Crystal record: AlCoPt2 (Cmmm)

AlCoPt2 was derived from FeCoPt2 (Cmmm; itself made from CoPt by substitution) by replacing Fe by Al.

We optimised the atoms and lattice with plane-wave PBEsol in GPAW, keeping the symmetry. We then ran all-electron LDA (FLEUR) on the result. For comparison we relaxed it with the machine-learned potential PET-OMat-S.

Computing times, on virtual CPUs of a shared server
Method | k-points | One run
PBEsol (GPAW) | 9×9×14 | 2.8 min on 8 CPUs
LDA (FLEUR) | 9×9×14 | not given
PET-OMat-S | n/a | under 1 s on 1 CPU
One run is the wall time to compute the 4-atom cell from scratch, at fixed geometry with those k-points, plus any analysis of its bands, orbitals and charges, which differs between methods.

The density of states is a broadened average over interpolated bands, and can be 20% or more from the value at the Fermi level itself. The Fermi velocity is from interpolated bands, which at times puts it 10 to 20% too low. Bulk AlCoPt2 was computed with parallel spins. At its relaxed geometry under PBEsol, one antiparallel start ends about 125 meV per magnetic atom higher, and no other order was tried.

Property | PBEsol | PET-OMat-S | LDA
Formation energy (eV/atom) | −0.537 | −0.563 | n/a
Spin moment per atom (μB) | 0.45 | n/a | 0.39
Volume per atom (Å³) | 13.51 | 13.94 | n/a
Bulk modulus (GPa) | n/a | 195 | n/a
Density of states at E_F (states/eV per atom) | 0.85 | n/a | 0.90
Mean Fermi velocity (10⁵ m/s) | 3.0 | n/a | 2.9

It has no band gap in PBEsol, and the states at the Fermi level are mainly Co d and Pt d.

At 0 K, PET-OMat-S finds a vibration that is very soft or unstable.

The crystal is orthorhombic (Cmmm). Its primitive cell in JSON:
{"lattice_angstrom": [[2.7329, -3.5787, 0.0], [2.7329, 3.5787, 0.0], [0.0, 0.0, 2.7635]], "species": ["Al", "Co", "Pt", "Pt"], "fractional": [[0.0, 0.0, 0.0], [0.5, 0.5, 0.0], [0.0, 0.5, 0.5], [0.5, 0.0, 0.5]]}